Rb2Cu2HfTe4 (C222)

The starting structure is a calculated one, made by putting other elements into a structure from the Materials Project or the Crystallography Open Database and relaxing it with the learned potential PET-OMat.

The geometry is from r2SCAN (VASP, 500 eV cutoff) under symmetry constraints. Single-point runs followed with the hybrid HSE06 (VASP). Values from PBEsol (VASP) and the machine-learned potential PET-OMat-S follow a separate relaxation.

Computing times, on virtual CPUs of a shared Intel Xeon server
Method | k-points | One run
r2SCAN (VASP) | 4×4×4 | not given
r2SCAN (GPAW) | 4×4×4 | 5.5 min on 8 CPUs
PBEsol (VASP) | 4×4×4 | not given
SCAN (VASP) | 4×4×4 | not given
TASK (VASP) | 4×4×4 | not given
MN15 (VASP) | 3×3×2 | not given
HSE06 (VASP) | 3×3×2 | not given
PET-OMat-S | n/a | under 1 s on 1 CPU
One run is the wall time to compute the 9-atom cell from scratch, at fixed geometry with those k-points, plus any analysis of its bands, orbitals and charges, which differs between methods.

Spin-orbit coupling is left out of the properties listed below, though the crystal holds Te.

Property | r2SCAN | HSE06 | PBEsol | PET-OMat-S
Band gap (eV) | 1.61 | 2.05 | 1.20 | n/a
Formation energy (eV/atom) | −0.875 | n/a | −0.696 | −0.727
Volume per atom (Å³) | 32.01 | n/a | 30.49 | 32.67
Bulk modulus (GPa) | 25 | n/a | 26 | 21
Harmonic-mean electron mass (m_e) | n/a | n/a | 0.484 | n/a
Harmonic-mean hole mass (m_e) | n/a | n/a | 0.66 | n/a
Shear modulus (GPa) | 15 | n/a | 15 | 12

In r2SCAN the gap is indirect; the valence edge is mainly Te p and Cu d. MN15 typically makes a semiconductor's gap 1.1 eV too wide. The hybrid MN15 in the program VASP disagrees on the band gap, giving 3.12 eV. TASK in the program VASP disagrees on the harmonic-mean hole mass, giving 1.00 m_e.

At 0 K, PBEsol finds no imaginary vibration at the zone centre.

The crystal is orthorhombic (C222). Its primitive cell in POSCAR format:
Rb2Cu2HfTe4
1.0
3.1042 -7.4747 0
3.1042 7.4747 0
0 0 6.2083
Cu Rb Te Hf
2 2 4 1
Direct
0 0 0
0.5 0.5 0.5
0 0.5 0.248
0.5 0 0.752
0.1427 0.3451 0.7439
0.8573 0.6549 0.7439
0.3451 0.1427 0.2561
0.6549 0.8573 0.2561
0.5 0.5 0